Relaxed structures: Sc3IrO6

In Sc3IrO6, every Sc atom was replaced by In or Lu. Each began in the structure of Sc3IrO6, and the atoms and the lattice relaxed within its symmetry.

In3IrO6 (R-3), relaxed in PBEsol (GPAW):
{"group": "R-3", "cell": {"a": 9.029, "c": 10.755}, "sites": [["In", "18f", 0.0391, 0.2639, 0.2114], ["Ir", "3a", 0, 0, 0], ["Ir", "3b", 0, 0, 0.5], ["O", "18f", 0.027, 0.2108, 0.4087], ["O", "18f", 0.0289, 0.1824, 0.8772]]}

Lu3IrO6 (R-3), relaxed in PBEsol (GPAW):
{"group": "R-3", "cell": {"a": 9.241, "c": 10.528}, "sites": [["Ir", "3a", 0, 0, 0], ["Ir", "3b", 0, 0, 0.5], ["Lu", "18f", 0.0429, 0.266, 0.2023], ["O", "18f", 0.0261, 0.2103, 0.4035], ["O", "18f", 0.0288, 0.1872, 0.8786]]}

Lu3IrO6 (R-3), held on the lattice of Sc3IrO6, relaxed in r2SCAN (VASP):
{"group": "R-3", "cell": {"a": 8.88, "c": 10.403}, "sites": [["Ir", "3a", 0, 0, 0], ["Ir", "3b", 0, 0, 0.5], ["Lu", "18f", 0.0461, 0.268, 0.2025], ["O", "18f", 0.018, 0.2062, 0.3987], ["O", "18f", 0.0312, 0.1905, 0.8787]]}

Lu3IrO6 (R-3), held on the lattice of Sc3IrO6, relaxed in PBEsol (GPAW):
{"group": "R-3", "cell": {"a": 8.801, "c": 10.328}, "sites": [["Ir", "3a", 0, 0, 0], ["Ir", "3b", 0, 0, 0.5], ["Lu", "18f", 0.046, 0.268, 0.2027], ["O", "18f", 0.0175, 0.2049, 0.3987], ["O", "18f", 0.0313, 0.1903, 0.8798]]}
